Relaxed structures from a DFT study of interstitial Cr in Ga2O3 (R-3c)

They can include metastable forms and reference structures, such as a clean host or a free molecule. Learned potentials proposed many of the starting structures, and made any amorphous part.

A periodic cell (CrGa32O48, charge +4, net moment 2 μB), relaxed in DD-RSH-CAM:
81
Lattice="-4.9855 -8.6352 0 -9.971 0 0 -4.9855 -2.8784 -8.9624" pbc="T T T"
Ga -7.489 -4.293 -8.715
Ga -12.452 -4.196 -8.655
Ga -9.904 -8.664 -8.637
Ga -15.049 -8.645 -8.64
O -8.974 -10.082 -7.867
O -13.944 -10.019 -7.91
O -16.74 -8.736 -7.86
O -11.702 -8.556 -7.89
O -14.064 -7.128 -7.895
O -9.264 -7.016 -7.903
O -11.645 -5.809 -7.907
O -6.479 -5.738 -7.881
O -14.195 -4.469 -7.928
O -9.247 -4.436 -7.88
O -11.693 -2.687 -7.864
O -6.735 -2.692 -7.884
Ga -7.493 -7.168 -7.063
Ga -4.979 -2.861 -7.075
Ga -9.973 -2.837 -7.072
Ga -12.455 -7.16 -6.586
Ga -12.478 -10.047 -6.461
Ga -14.954 -5.728 -6.47
Ga -17.456 -10.042 -6.423
Ga -9.954 -5.722 -6.447
O -10.742 -10.152 -5.665
O -15.921 -7.163 -5.654
O -8.22 -5.856 -5.664
O -5.702 -4.138 -5.71
O -8.498 -2.848 -5.687
O -15.705 -10.166 -5.638
O -8.253 -8.458 -5.637
O -10.744 -4.179 -5.642
O -13.449 -2.859 -5.634
O -13.203 -8.526 -5.528
O -10.913 -7.112 -5.521
O -13.279 -5.849 -5.526
Ga -7.44 -4.258 -5.142
Ga -14.981 -8.6 -4.78
Ga -9.971 -8.622 -4.783
Ga -12.465 -4.271 -4.777
Ga -7.504 -7.2 -4.251
Ga -10.012 -2.805 -4.266
Ga -4.955 -2.842 -4.252
Ga -12.475 -7.167 -3.981
O -6.694 -5.559 -3.477
O -6.784 -2.967 -3.527
O -6.502 -8.591 -3.392
O -9.197 -7.27 -3.352
O -9.017 -4.318 -3.402
O -4.047 -4.278 -3.356
O -11.706 -2.986 -3.389
O -9.217 -1.311 -3.362
O -4.25 -1.28 -3.394
O -11.465 -8.605 -3.336
O -14.221 -7.315 -3.329
O -11.737 -5.58 -3.32
Ga -7.483 -1.392 -2.571
Ga -2.501 -1.409 -2.595
Ga -10.027 -5.772 -2.522
Ga -4.962 -5.74 -2.538
Cr -7.522 -4.306 -2.473
Ga -14.972 -8.607 -1.965
Ga -9.978 -8.628 -1.967
Ga -12.468 -4.279 -1.961
O -8.256 -8.769 -1.157
O -8.297 -5.652 -1.2
O -5.949 -4.301 -1.228
O -8.24 -2.949 -1.235
O -3.237 -2.722 -1.154
O -10.975 -1.393 -1.158
O -13.223 -8.777 -1.136
O -10.712 -7.034 -1.123
O -5.745 -6.998 -1.123
O -13.49 -5.708 -1.122
O -10.709 -4.448 -1.115
O -6.013 -1.434 -1.132
Ga -7.485 -7.252 -0.37
Ga -10.047 -2.818 -0.365
Ga -4.937 -2.813 -0.362
Ga -12.477 -7.173 -0.317
Ga -7.491 -4.302 -0.044

A periodic cell (CrGa32O48, charge +3, net moment 3 μB), relaxed in DD-RSH-CAM:
81
Lattice="-4.9855 -8.6352 0 -9.971 0 0 -4.9855 -2.8784 -8.9624" pbc="T T T"
Ga -9.984 -8.657 -8.69
Ga -12.493 -4.307 -8.689
Ga -7.471 -4.309 -8.689
Ga -14.967 -8.635 -8.425
O -9.166 -7.073 -7.949
O -11.531 -5.807 -7.95
O -9.25 -4.389 -7.947
O -13.958 -10.067 -7.783
O -8.994 -10.07 -7.841
O -16.712 -8.793 -7.782
O -11.69 -8.74 -7.801
O -14.233 -7.044 -7.782
O -6.543 -5.745 -7.803
O -14.211 -4.456 -7.841
O -11.713 -2.784 -7.802
O -6.742 -2.743 -7.84
Ga -12.496 -7.195 -7.017
Ga -7.481 -7.216 -7.018
Ga -9.97 -2.86 -7.018
Ga -4.997 -2.879 -7.04
Ga -9.982 -5.756 -6.884
Ga -17.467 -10.078 -6.413
Ga -12.471 -10.08 -6.413
Ga -14.967 -5.752 -6.413
O -15.719 -10.237 -5.586
O -10.749 -10.232 -5.602
O -13.21 -8.491 -5.586
O -8.246 -8.478 -5.576
O -15.978 -7.187 -5.585
O -10.818 -7.122 -5.588
O -13.205 -5.906 -5.577
O -8.384 -5.801 -5.589
O -10.747 -4.356 -5.59
O -5.727 -4.189 -5.601
O -13.472 -2.858 -5.601
O -8.498 -2.894 -5.575
Ga -9.981 -8.714 -4.803
Ga -14.968 -8.637 -4.764
Ga -12.543 -4.284 -4.802
Ga -7.425 -4.278 -4.802
Cr -9.983 -5.758 -4.478
Ga -12.54 -7.239 -4.155
Ga -7.422 -7.232 -4.155
Ga -4.997 -2.88 -4.192
Ga -9.985 -2.802 -4.153
O -6.493 -8.658 -3.356
O -11.467 -8.622 -3.381
O -14.239 -7.328 -3.355
O -9.218 -7.16 -3.367
O -11.581 -5.715 -3.367
O -6.761 -5.611 -3.38
O -9.147 -4.394 -3.368
O -3.987 -4.329 -3.371
O -11.719 -3.038 -3.38
O -6.755 -3.026 -3.37
O -9.216 -1.284 -3.354
O -4.247 -1.279 -3.37
Ga -4.998 -5.764 -2.544
Ga -7.495 -1.436 -2.544
Ga -2.498 -1.438 -2.544
Ga -9.982 -5.76 -2.073
Ga -9.995 -8.656 -1.938
Ga -14.968 -8.637 -1.916
Ga -12.484 -4.301 -1.939
Ga -7.469 -4.322 -1.939
O -8.252 -8.733 -1.154
O -13.422 -5.771 -1.154
O -5.732 -4.472 -1.175
O -8.275 -2.777 -1.155
O -3.253 -2.724 -1.175
O -6.007 -1.449 -1.173
O -13.223 -8.773 -1.116
O -5.754 -7.061 -1.116
O -10.971 -1.446 -1.115
O -10.715 -7.127 -1.009
O -8.434 -5.71 -1.007
O -10.799 -4.444 -1.007
Ga -4.998 -2.882 -0.532
Ga -12.494 -7.207 -0.267
Ga -7.472 -7.209 -0.267
Ga -9.981 -2.859 -0.267

A periodic cell (CrGa32O48, charge +2, net moment 2 μB), relaxed in DD-RSH-CAM:
81
Lattice="-4.9855 -8.6352 0 -9.971 0 0 -4.9855 -2.8784 -8.9624" pbc="T T T"
Ga -9.977 -8.652 -8.683
Ga -12.473 -4.305 -8.683
Ga -7.461 -4.317 -8.682
Ga -14.956 -8.636 -8.495
O -9.175 -7.07 -7.905
O -11.507 -5.79 -7.906
O -9.23 -4.411 -7.904
O -13.956 -10.069 -7.815
O -8.986 -10.072 -7.849
O -16.696 -8.783 -7.814
O -11.694 -8.747 -7.818
O -14.215 -7.053 -7.814
O -6.517 -5.755 -7.819
O -14.198 -4.451 -7.847
O -11.699 -2.767 -7.818
O -6.726 -2.747 -7.847
Ga -12.488 -7.198 -7.011
Ga -7.466 -7.216 -7.01
Ga -9.958 -2.859 -7.01
Ga -4.984 -2.879 -7.034
Ga -9.973 -5.759 -6.787
Ga -17.453 -10.083 -6.424
Ga -12.455 -10.077 -6.424
Ga -14.96 -5.751 -6.424
O -15.708 -10.216 -5.597
O -10.73 -10.226 -5.606
O -13.214 -8.503 -5.597
O -8.226 -8.501 -5.607
O -15.945 -7.196 -5.595
O -10.891 -7.186 -5.562
O -13.215 -5.902 -5.607
O -8.27 -5.845 -5.562
O -10.747 -4.249 -5.564
O -5.723 -4.186 -5.605
O -13.457 -2.867 -5.605
O -8.47 -2.878 -5.606
Ga -9.951 -8.704 -4.788
Ga -14.956 -8.637 -4.768
Ga -12.53 -4.303 -4.788
Ga -7.429 -4.269 -4.787
Cr -9.969 -5.758 -4.476
Ga -12.513 -7.246 -4.174
Ga -7.409 -7.214 -4.174
Ga -4.985 -2.879 -4.194
Ga -9.988 -2.811 -4.173
O -6.483 -8.65 -3.357
O -11.471 -8.638 -3.357
O -14.218 -7.329 -3.357
O -9.192 -7.274 -3.398
O -11.674 -5.671 -3.399
O -6.726 -5.615 -3.355
O -9.044 -4.325 -3.4
O -3.996 -4.32 -3.366
O -11.713 -3.016 -3.356
O -6.725 -3.012 -3.365
O -9.209 -1.289 -3.356
O -4.231 -1.301 -3.365
Ga -4.982 -5.765 -2.538
Ga -7.484 -1.438 -2.538
Ga -2.487 -1.435 -2.538
Ga -9.97 -5.759 -2.17
Ga -9.981 -8.659 -1.952
Ga -12.476 -4.3 -1.952
Ga -7.454 -4.318 -1.952
Ga -14.956 -8.637 -1.928
O -13.214 -8.769 -1.114
O -8.242 -8.75 -1.142
O -10.711 -7.107 -1.057
O -5.743 -7.066 -1.114
O -13.425 -5.761 -1.142
O -8.435 -5.726 -1.056
O -5.726 -4.463 -1.148
O -10.767 -4.446 -1.056
O -8.247 -2.769 -1.143
O -3.244 -2.734 -1.148
O -10.954 -1.444 -1.113
O -5.984 -1.447 -1.147
Ga -4.985 -2.881 -0.464
Ga -12.481 -7.2 -0.279
Ga -7.467 -7.212 -0.279
Ga -9.964 -2.864 -0.279

A periodic cell (CrGa32O48, charge +6), relaxed in HSE06:
81
Lattice="-4.9855 -8.6352 0 -9.971 0 0 -4.9855 -2.8784 -8.9624" pbc="T T T"
Ga -14.93 -8.693 -8.602
Ga -9.921 -8.599 -8.603
Ga -12.505 -4.308 -8.601
O -11.73 -8.672 -7.909
O -14.092 -7.086 -7.91
O -11.531 -5.832 -7.905
O -13.902 -10.133 -7.767
O -8.955 -10.024 -7.844
O -16.647 -8.813 -7.845
O -9.187 -6.989 -7.766
O -6.614 -5.676 -7.775
O -14.266 -4.478 -7.767
O -9.063 -4.38 -7.774
O -6.721 -2.902 -7.773
O -11.755 -2.756 -7.844
Ga -7.426 -7.296 -7.103
Ga -10.063 -2.869 -7.104
Ga -4.911 -2.8 -7.103
Ga -12.452 -7.2 -6.789
Ga -7.467 -4.323 -6.587
Ga -17.437 -10.077 -6.419
Ga -12.481 -10.042 -6.346
Ga -14.897 -5.751 -6.345
Ga -9.977 -5.807 -6.344
O -15.66 -10.203 -5.643
O -10.717 -10.238 -5.646
O -8.246 -8.478 -5.641
O -15.948 -7.18 -5.647
O -10.687 -4.18 -5.646
O -13.445 -2.919 -5.643
O -13.207 -8.509 -5.543
O -10.945 -7.2 -5.539
O -13.205 -5.895 -5.541
O -8.219 -5.674 -5.435
O -5.919 -4.294 -5.439
O -8.26 -2.997 -5.433
Ga -9.991 -8.658 -4.771
Ga -14.945 -8.598 -4.772
Ga -12.417 -4.341 -4.772
Ga -7.521 -7.289 -4.271
Ga -4.859 -2.88 -4.274
Ga -10.016 -2.784 -4.272
Ga -12.452 -7.199 -4.031
Cr -7.471 -4.319 -4.009
O -6.474 -8.625 -3.425
O -9.193 -7.296 -3.368
O -6.756 -5.625 -3.351
O -4.026 -4.328 -3.371
O -11.692 -3.024 -3.424
O -9.182 -1.334 -3.369
O -4.233 -1.306 -3.424
O -11.479 -8.677 -3.322
O -14.217 -7.303 -3.321
O -11.661 -5.616 -3.321
O -8.951 -4.276 -3.338
O -6.685 -3.05 -3.347
Ga -2.481 -1.44 -2.74
Ga -9.983 -5.845 -2.413
Ga -4.896 -5.737 -2.417
Ga -7.529 -1.381 -2.413
Ga -9.982 -8.675 -1.954
Ga -14.965 -8.603 -1.954
Ga -12.413 -4.322 -1.954
O -8.214 -8.745 -1.209
O -3.269 -2.761 -1.207
O -10.922 -1.465 -1.206
O -13.253 -8.772 -1.077
O -10.695 -7.11 -1.078
O -5.753 -7.068 -1.093
O -8.461 -5.793 -1.062
O -13.415 -5.722 -1.079
O -10.701 -4.437 -1.095
O -5.702 -4.449 -1.063
O -8.24 -2.73 -1.063
O -5.949 -1.463 -1.092
Ga -7.469 -4.326 -0.528
Ga -12.454 -7.2 -0.319
Ga -7.475 -7.246 -0.303
Ga -9.993 -2.855 -0.304
Ga -4.935 -2.869 -0.303
Ga -2.483 -1.446 -0.095

A periodic cell (CrGa32O48, charge +6), relaxed in DD-RSH-CAM:
81
Lattice="-4.9855 -8.6352 0 -9.971 0 0 -4.9855 -2.8784 -8.9624" pbc="T T T"
Ga -14.933 -8.691 -8.607
Ga -9.922 -8.603 -8.606
Ga -12.502 -4.306 -8.606
O -11.731 -8.671 -7.907
O -14.088 -7.087 -7.911
O -11.535 -5.837 -7.908
O -13.905 -10.132 -7.767
O -8.957 -10.028 -7.844
O -16.648 -8.81 -7.844
O -9.187 -6.991 -7.765
O -6.618 -5.669 -7.769
O -14.264 -4.476 -7.766
O -9.056 -4.379 -7.767
O -6.724 -2.909 -7.767
O -11.751 -2.757 -7.844
Ga -7.427 -7.294 -7.096
Ga -10.061 -2.869 -7.096
Ga -4.911 -2.801 -7.096
Ga -12.452 -7.2 -6.783
Ga -7.466 -4.321 -6.59
Ga -17.437 -10.078 -6.428
Ga -12.479 -10.041 -6.352
Ga -14.898 -5.754 -6.351
Ga -9.977 -5.805 -6.35
O -15.663 -10.205 -5.643
O -10.717 -10.236 -5.643
O -8.245 -8.479 -5.642
O -15.947 -7.183 -5.645
O -10.69 -4.182 -5.644
O -13.447 -2.917 -5.641
O -13.206 -8.509 -5.545
O -10.944 -7.199 -5.542
O -13.206 -5.896 -5.543
O -8.213 -5.667 -5.441
O -5.926 -4.293 -5.446
O -8.259 -3.003 -5.44
Ga -9.993 -8.656 -4.766
Ga -14.943 -8.599 -4.766
Ga -12.419 -4.342 -4.766
Ga -7.523 -7.299 -4.279
Ga -4.855 -2.877 -4.278
Ga -10.022 -2.78 -4.278
Ga -12.452 -7.199 -4.036
Cr -7.467 -4.317 -4.019
O -6.475 -8.627 -3.426
O -9.19 -7.298 -3.367
O -6.755 -5.61 -3.374
O -8.937 -4.286 -3.366
O -4.024 -4.324 -3.368
O -6.702 -3.058 -3.372
O -11.694 -3.022 -3.425
O -9.186 -1.335 -3.368
O -4.23 -1.306 -3.424
O -11.479 -8.674 -3.319
O -14.215 -7.303 -3.317
O -11.663 -5.617 -3.319
Ga -2.481 -1.44 -2.732
Ga -9.983 -5.85 -2.408
Ga -4.887 -5.735 -2.409
Ga -7.534 -1.378 -2.408
Ga -9.983 -8.676 -1.956
Ga -14.965 -8.601 -1.956
Ga -12.411 -4.323 -1.956
O -8.217 -8.749 -1.201
O -3.263 -2.761 -1.2
O -10.926 -1.461 -1.2
O -13.25 -8.771 -1.077
O -10.696 -7.108 -1.079
O -5.756 -7.067 -1.095
O -13.415 -5.724 -1.077
O -10.697 -4.434 -1.097
O -8.237 -2.727 -1.05
O -5.948 -1.468 -1.095
O -8.464 -5.789 -1.048
O -5.703 -4.455 -1.049
Ga -7.47 -4.323 -0.518
Ga -12.453 -7.2 -0.312
Ga -7.48 -7.244 -0.301
Ga -4.934 -2.875 -0.302
Ga -9.99 -2.85 -0.302
Ga -2.484 -1.445 -0.095

A periodic cell (CrGa32O48, charge +6), relaxed in r2SCAN:
81
Lattice="-4.9855 -8.6352 0 -9.971 0 0 -4.9855 -2.8784 -8.9624" pbc="T T T"
Ga -14.937 -8.695 -8.614
Ga -9.915 -8.605 -8.615
Ga -12.503 -4.3 -8.612
O -11.728 -8.672 -7.91
O -14.091 -7.088 -7.911
O -11.534 -5.834 -7.908
O -13.901 -10.131 -7.771
O -8.953 -10.027 -7.839
O -16.649 -8.813 -7.84
O -9.192 -6.988 -7.769
O -6.613 -5.681 -7.779
O -14.266 -4.481 -7.771
O -9.069 -4.38 -7.779
O -6.718 -2.899 -7.777
O -11.754 -2.753 -7.839
Ga -7.432 -7.297 -7.087
Ga -10.063 -2.866 -7.085
Ga -4.909 -2.803 -7.086
Ga -12.451 -7.201 -6.788
Ga -7.468 -4.323 -6.609
Ga -17.438 -10.078 -6.421
Ga -12.48 -10.039 -6.353
Ga -14.897 -5.756 -6.355
Ga -9.981 -5.806 -6.354
O -15.661 -10.209 -5.635
O -10.719 -10.238 -5.644
O -8.242 -8.475 -5.635
O -15.949 -7.18 -5.644
O -10.689 -4.181 -5.644
O -13.455 -2.917 -5.634
O -13.204 -8.509 -5.54
O -10.944 -7.198 -5.537
O -13.207 -5.897 -5.541
O -8.218 -5.672 -5.434
O -5.924 -4.295 -5.439
O -8.262 -2.997 -5.437
Ga -9.989 -8.652 -4.767
Ga -14.94 -8.605 -4.768
Ga -12.427 -4.341 -4.769
Ga -7.51 -7.287 -4.248
Ga -4.875 -2.873 -4.247
Ga -10.017 -2.797 -4.247
Ga -12.449 -7.198 -4.033
Cr -7.469 -4.318 -4.04
O -6.463 -8.629 -3.419
O -9.194 -7.289 -3.371
O -4.031 -4.333 -3.371
O -11.702 -3.031 -3.418
O -9.175 -1.334 -3.371
O -4.233 -1.296 -3.417
O -11.473 -8.678 -3.325
O -14.218 -7.307 -3.324
O -6.745 -5.653 -3.339
O -11.662 -5.61 -3.326
O -8.98 -4.273 -3.331
O -6.672 -3.028 -3.338
Ga -2.479 -1.44 -2.738
Ga -9.966 -5.817 -2.426
Ga -4.922 -5.739 -2.426
Ga -7.514 -1.407 -2.425
Ga -9.981 -8.662 -1.952
Ga -14.952 -8.606 -1.953
Ga -12.422 -4.33 -1.953
O -8.21 -8.74 -1.215
O -3.271 -2.761 -1.214
O -10.919 -1.467 -1.214
O -13.243 -8.775 -1.079
O -10.695 -7.099 -1.081
O -5.748 -7.071 -1.086
O -8.455 -5.793 -1.075
O -13.42 -5.727 -1.08
O -10.705 -4.437 -1.09
O -5.702 -4.445 -1.075
O -8.244 -2.732 -1.075
O -5.946 -1.458 -1.086
Ga -7.469 -4.324 -0.522
Ga -12.453 -7.2 -0.316
Ga -7.471 -7.247 -0.301
Ga -9.996 -2.855 -0.304
Ga -4.934 -2.865 -0.304
Ga -2.482 -1.445 -0.102
